Relaxed structures from a DFT study of Gd on Ti's site in TiO2 (I41/amd)

They can include metastable forms and reference structures, such as a clean host or a free molecule. Learned potentials proposed many of the starting structures, and made any amorphous part.

A periodic cell (GdO48Ti23, charge +2, net moment 1 μB), relaxed in DD-RSH-CAM:
72
Lattice="0 0 9.58 -7.5551 7.5551 0 -9.4438 -1.8888 4.79" pbc="T T T"
Ti -4.133 2.879 0.878
Ti -7.549 6.55 1.154
O -9.449 6.623 1.618
O -5.745 2.86 1.705
O -3.331 2.795 3.015
O -7.539 6.641 3.136
O -7.678 2.846 3.227
O -11.324 6.695 3.156
Ti -5.644 -0.881 3.571
Ti -9.598 2.802 3.566
Ti -9.421 6.593 3.561
Ti -5.991 2.846 3.658
O -9.503 0.946 3.799
O -9.446 4.801 3.947
O -5.619 1 4.003
O -5.647 4.686 3.975
O -13.243 4.771 3.997
O -1.843 0.994 4.103
O -9.484 -1.111 5.42
O -9.672 2.966 5.434
O -5.659 -0.911 5.54
O -13.285 2.842 5.503
O -5.703 2.84 5.558
O -9.477 6.604 5.563
Ti -9.487 4.743 5.942
Ti -5.607 0.953 6.009
Ti -5.723 4.737 5.966
Ti -13.243 4.781 5.977
Ti -1.857 0.823 6.052
Gd -9.462 0.919 6.094
O -3.742 0.951 6.414
O -15.108 4.722 6.392
O -7.605 4.688 6.367
O -11.376 4.774 6.421
O -7.392 0.964 6.557
O -11.912 1.032 6.843
O -9.483 4.635 7.926
O -13.228 4.698 7.941
O -5.706 4.74 7.907
O -5.554 0.891 8.02
O -1.857 0.885 7.97
O -9.331 0.965 8.318
Ti -7.609 4.736 8.336
Ti -3.703 0.869 8.357
Ti -15.115 4.721 8.363
Ti -11.354 4.733 8.362
Ti -7.36 0.918 8.483
O -3.899 2.861 8.688
O -7.551 6.525 8.713
O -7.472 -0.964 8.829
O -11.287 6.599 8.806
Ti -10.997 0.953 8.893
O -11.371 2.833 8.901
O -7.465 2.809 8.851
O -3.757 1.008 10.318
O -15.13 4.694 10.32
O -7.593 4.701 10.326
O -7.511 0.934 10.427
O -11.372 4.786 10.37
O -11.24 0.965 10.629
Ti -7.687 2.838 10.722
Ti -7.533 -0.973 10.776
Ti -11.417 3 10.826
Ti -11.318 6.656 10.794
O -9.411 -1.028 11.165
O -5.645 -0.928 11.2
O -13.27 2.883 11.171
O -9.491 2.914 11.167
O -7.527 -0.929 12.74
O -11.418 2.914 12.75
Ti -9.393 -0.954 13.118
Ti -13.317 2.965 13.114

A periodic cell (GdO48Ti23, charge +1), relaxed in DD-RSH-CAM:
72
Lattice="0 0 9.58 -7.5551 7.5551 0 -9.4438 -1.8888 4.79" pbc="T T T"
Ti -4.024 2.876 1.024
Ti -7.549 6.551 1.159
O -9.448 6.631 1.617
O -5.721 2.858 1.714
O -3.384 2.773 2.947
O -7.539 6.639 3.135
O -7.654 2.852 3.222
O -11.331 6.686 3.162
Ti -5.65 -0.898 3.579
Ti -9.579 2.812 3.564
Ti -5.953 2.843 3.644
Ti -9.427 6.61 3.564
O -9.501 0.951 3.792
O -9.443 4.809 3.948
O -5.646 0.991 4.01
O -5.655 4.695 3.988
O -13.234 4.761 4.004
O -1.827 0.962 4.103
O -9.457 -1.114 5.412
O -9.609 2.975 5.429
O -5.668 -0.916 5.547
O -13.312 2.86 5.52
O -5.693 2.839 5.563
O -9.485 6.61 5.573
Ti -9.477 4.756 5.945
Ti -1.877 0.859 6.036
Ti -5.629 0.952 6.016
Ti -5.705 4.731 5.973
Ti -13.241 4.765 5.979
Gd -9.528 0.923 6.079
O -3.761 0.948 6.422
O -15.11 4.726 6.401
O -7.59 4.703 6.375
O -11.371 4.763 6.419
O -7.426 0.957 6.554
O -11.757 1.03 6.779
O -13.231 4.713 7.947
O -9.476 4.651 7.927
O -5.693 4.702 7.92
O -5.575 0.931 8.021
O -1.863 0.89 7.967
O -9.385 0.962 8.305
Ti -7.602 4.734 8.336
Ti -3.721 0.907 8.379
Ti -15.117 4.722 8.366
Ti -11.351 4.738 8.368
Ti -7.413 0.923 8.46
O -7.547 6.524 8.71
O -7.488 -0.956 8.827
Ti -11.113 0.949 8.774
O -7.498 2.808 8.848
O -3.789 2.861 8.764
O -11.294 6.607 8.807
O -11.358 2.865 8.896
O -3.799 0.975 10.325
O -15.127 4.698 10.327
O -7.581 4.7 10.329
O -7.512 0.937 10.424
O -11.367 4.781 10.376
O -11.323 0.966 10.555
Ti -7.664 2.833 10.729
Ti -7.539 -0.969 10.777
Ti -11.408 2.974 10.808
Ti -11.327 6.657 10.791
O -9.421 -1.009 11.161
O -5.654 -0.941 11.205
O -13.264 2.884 11.184
O -9.478 2.898 11.166
O -7.535 -0.941 12.736
O -11.4 2.914 12.748
Ti -9.404 -0.951 13.111
Ti -13.298 2.916 13.146

A periodic cell (GdO48Ti23, net moment 1 μB), relaxed in DD-RSH-CAM:
72
Lattice="0 0 9.58 -7.5551 7.5551 0 -9.4438 -1.8888 4.79" pbc="T T T"
Ti -7.535 6.533 1.18
Ti -3.844 2.849 1.259
O -9.44 6.629 1.606
O -5.703 2.836 1.669
O -7.542 6.686 3.127
O -7.611 2.804 3.174
O -11.337 6.672 3.165
O -3.873 2.839 3.278
Ti -9.459 3.103 3.47
Ti -9.439 6.73 3.545
Ti -5.652 -0.936 3.611
Ti -5.676 2.809 3.65
O -9.422 4.879 3.888
O -1.918 0.999 4.042
O -13.216 4.723 4.027
O -5.732 4.72 4.031
O -5.718 0.927 4.067
O -9.4 -1.154 5.356
O -9.493 3.041 5.358
O -9.463 6.647 5.536
O -5.646 -0.95 5.579
O -13.251 2.843 5.577
O -5.646 2.825 5.594
Gd -9.444 0.943 5.934
Ti -1.877 0.976 6.002
Ti -13.22 4.722 5.995
Ti -5.66 4.714 5.991
Ti -9.459 4.799 5.968
Ti -5.599 0.927 6.055
O -15.101 4.687 6.419
O -7.557 4.707 6.395
O -11.341 4.767 6.419
O -3.737 0.947 6.454
O -7.38 0.936 6.582
O -11.509 0.972 6.579
O -9.453 4.639 7.916
O -1.828 0.969 7.959
O -13.219 4.719 7.962
O -5.657 4.654 7.953
O -5.563 0.929 8.064
O -9.442 0.94 8.205
Ti -7.558 4.603 8.334
Ti -3.77 0.968 8.436
Ti -15.106 4.697 8.385
Ti -11.335 4.75 8.383
Ti -7.567 0.902 8.459
Ti -11.346 0.99 8.458
O -7.566 6.452 8.675
O -7.501 -0.972 8.835
O -7.515 2.78 8.837
O -11.375 2.86 8.834
O -11.254 6.612 8.821
O -3.716 2.851 8.859
O -7.536 4.688 10.326
O -7.546 0.92 10.429
O -11.347 0.972 10.425
O -3.799 0.955 10.384
O -15.076 4.696 10.356
O -11.372 4.749 10.355
Ti -7.517 -0.973 10.776
Ti -7.561 2.803 10.793
Ti -11.365 2.865 10.778
Ti -11.332 6.619 10.781
O -9.424 -1.065 11.115
O -9.46 2.96 11.118
O -5.656 -0.953 11.22
O -13.229 2.85 11.22
O -7.55 -0.972 12.74
O -11.333 2.858 12.739
Ti -9.426 -1.215 13.047
O -9.441 0.945 13.148
Ti -13.233 2.828 13.191

A periodic cell (GdO48Ti23, charge -1), relaxed in DD-RSH-CAM:
72
Lattice="0 0 9.58 -7.5551 7.5551 0 -9.4438 -1.8888 4.79" pbc="T T T"
Ti -7.541 6.551 1.139
Ti -3.835 2.845 1.256
O -9.439 6.607 1.596
O -5.689 2.839 1.653
O -7.582 2.866 3.149
O -7.539 6.675 3.123
O -11.338 6.655 3.159
O -3.881 2.831 3.28
Ti -9.456 2.844 3.494
Ti -9.431 6.63 3.547
Ti -5.656 -0.938 3.6
Ti -5.691 2.818 3.639
O -9.439 0.943 3.711
O -9.429 4.827 3.908
O -1.92 0.974 4.036
O -13.217 4.722 4.025
O -5.713 4.728 4.028
O -5.727 0.929 4.059
O -9.432 -1.129 5.376
O -9.493 3.016 5.376
O -9.453 6.635 5.533
O -5.648 -0.949 5.571
O -13.251 2.842 5.57
O -5.666 2.828 5.588
Ti -9.455 4.78 5.926
Gd -9.442 0.943 5.987
Ti -1.88 0.952 5.987
Ti -13.22 4.722 5.988
Ti -5.669 4.719 5.987
Ti -5.605 0.931 6.05
O -3.753 0.948 6.441
O -15.103 4.702 6.405
O -7.561 4.721 6.383
O -11.341 4.758 6.407
O -7.371 0.935 6.601
O -11.516 0.973 6.598
O -1.858 0.901 7.933
O -9.456 4.651 7.914
O -5.658 4.666 7.945
O -13.221 4.716 7.951
O -5.556 0.934 8.067
O -9.439 0.941 8.265
Ti -7.569 4.697 8.337
Ti -3.758 0.958 8.428
Ti -15.116 4.712 8.376
Ti -11.327 4.733 8.375
Ti -7.549 0.934 8.483
Ti -11.36 0.952 8.479
O -7.547 6.504 8.695
O -7.498 -0.968 8.832
O -7.512 2.805 8.832
O -11.379 2.855 8.831
O -11.275 6.603 8.821
O -3.707 2.848 8.852
O -15.096 4.705 10.35
O -11.356 4.739 10.349
O -7.554 4.699 10.322
O -7.51 0.929 10.436
O -3.782 0.95 10.381
O -11.384 0.96 10.432
Ti -7.524 -0.973 10.779
Ti -7.561 2.826 10.779
Ti -11.362 2.863 10.776
Ti -11.328 6.613 10.778
O -9.427 -0.99 11.12
O -9.459 2.883 11.122
O -5.648 -0.957 11.207
O -13.239 2.853 11.205
O -7.532 -1.001 12.724
O -11.355 2.883 12.722
Ti -9.436 -0.969 13.073
Ti -13.232 2.829 13.179

A periodic cell (GdO48Ti23, charge +2, atomic moments summing to 0.8 μB), relaxed in r2SCAN:
72
Lattice="0 0 9.58 -7.5551 7.5551 0 -9.4438 -1.8888 4.79" pbc="T T T"
Ti -4.109 2.878 0.871
Ti -7.543 6.55 1.158
O -9.439 6.611 1.602
O -5.745 2.856 1.675
O -3.359 2.802 3.037
O -7.538 6.641 3.16
O -11.313 6.676 3.176
O -7.656 2.843 3.254
Ti -5.635 -0.874 3.565
Ti -9.586 2.796 3.577
Ti -5.929 2.849 3.63
Ti -9.419 6.585 3.567
O -9.497 0.942 3.81
O -5.594 4.693 3.95
O -9.423 4.77 3.94
O -5.562 1.004 3.975
O -13.242 4.78 3.976
O -1.87 0.983 4.075
O -9.499 -1.095 5.452
O -13.257 2.849 5.531
O -9.737 2.94 5.47
O -5.676 -0.902 5.553
O -5.68 2.842 5.569
O -9.473 6.594 5.582
Ti -9.484 4.725 5.949
Ti -5.631 0.964 6.002
Ti -5.722 4.731 5.962
Ti -13.237 4.788 5.973
Ti -1.861 0.825 6.058
Gd -9.533 0.915 6.109
O -7.605 4.663 6.346
O -3.747 0.957 6.389
O -15.108 4.724 6.371
O -11.372 4.804 6.405
O -7.448 0.99 6.512
O -11.906 1.027 6.834
O -5.711 4.739 7.928
O -5.573 0.882 8.02
O -1.855 0.891 7.997
O -9.481 4.599 7.952
O -13.226 4.711 7.956
Ti -3.702 0.878 8.345
O -9.352 0.973 8.322
Ti -7.611 4.725 8.343
Ti -15.11 4.723 8.364
Ti -11.358 4.731 8.367
Ti -7.386 0.922 8.457
O -3.893 2.862 8.645
O -7.55 6.542 8.695
O -7.484 -0.962 8.8
O -7.455 2.813 8.827
O -11.283 6.602 8.786
Ti -11.043 0.953 8.907
O -11.406 2.834 8.88
O -3.725 1.008 10.337
O -15.134 4.697 10.342
O -7.582 4.698 10.342
O -7.519 0.934 10.439
O -11.366 4.788 10.389
O -11.251 0.963 10.68
Ti -7.678 2.828 10.728
Ti -7.533 -0.968 10.771
Ti -11.415 2.996 10.836
Ti -11.307 6.666 10.79
O -9.411 -1.023 11.144
O -5.638 -0.918 11.171
O -13.272 2.878 11.153
O -9.49 2.91 11.158
O -7.519 -0.914 12.76
O -11.419 2.917 12.778
Ti -9.383 -0.952 13.128
Ti -13.316 2.966 13.116

A periodic cell (GdO48Ti23, charge +2, atomic moments summing to 0.9 μB), relaxed in r2SCAN:
72
Lattice="0 0 9.58 -7.5551 7.5551 0 -9.4438 -1.8888 4.79" pbc="T T T"
Ti -4.115 2.877 0.875
Ti -7.546 6.554 1.152
O -9.44 6.611 1.596
O -5.745 2.854 1.679
O -3.369 2.803 3.04
O -7.656 2.846 3.247
O -7.537 6.639 3.159
O -11.314 6.677 3.175
Ti -5.636 -0.877 3.568
Ti -9.58 2.805 3.577
Ti -5.939 2.849 3.636
Ti -9.42 6.593 3.562
O -9.497 0.941 3.812
O -5.595 4.689 3.95
O -9.424 4.779 3.935
O -5.568 1.007 3.98
O -13.243 4.777 3.977
O -1.87 0.989 4.072
O -9.499 -1.092 5.451
O -13.264 2.845 5.532
O -9.728 2.941 5.469
O -5.677 -0.903 5.556
O -5.686 2.841 5.573
O -9.469 6.595 5.577
Ti -9.486 4.724 5.945
Ti -5.627 0.962 6.007
Ti -5.72 4.733 5.962
Ti -13.238 4.786 5.975
Ti -1.858 0.825 6.057
Gd -9.529 0.919 6.129
O -7.603 4.667 6.341
O -3.744 0.953 6.392
O -15.109 4.725 6.369
O -11.373 4.803 6.402
O -7.439 0.988 6.516
O -11.908 1.027 6.837
O -9.481 4.602 7.95
O -5.708 4.736 7.929
O -5.574 0.884 8.023
O -1.858 0.884 7.994
O -13.225 4.714 7.957
Ti -3.707 0.876 8.346
O -9.351 0.974 8.331
Ti -7.609 4.716 8.338
Ti -15.109 4.723 8.363
Ti -11.357 4.73 8.366
Ti -7.391 0.923 8.46
O -3.888 2.86 8.654
O -7.548 6.532 8.692
O -7.482 -0.963 8.799
O -7.453 2.813 8.823
O -11.285 6.599 8.784
Ti -11.037 0.957 8.903
O -11.406 2.831 8.878
O -3.732 1.011 10.339
O -15.134 4.698 10.342
O -7.58 4.699 10.341
O -7.517 0.935 10.441
O -11.365 4.788 10.387
O -11.252 0.963 10.672
Ti -7.679 2.828 10.725
Ti -7.533 -0.966 10.772
Ti -11.41 2.995 10.835
Ti -11.31 6.663 10.789
O -9.41 -1.022 11.143
O -5.639 -0.918 11.172
O -13.268 2.88 11.155
O -9.489 2.91 11.156
O -7.518 -0.913 12.76
O -11.417 2.92 12.776
Ti -9.384 -0.961 13.128
Ti -13.314 2.961 13.117
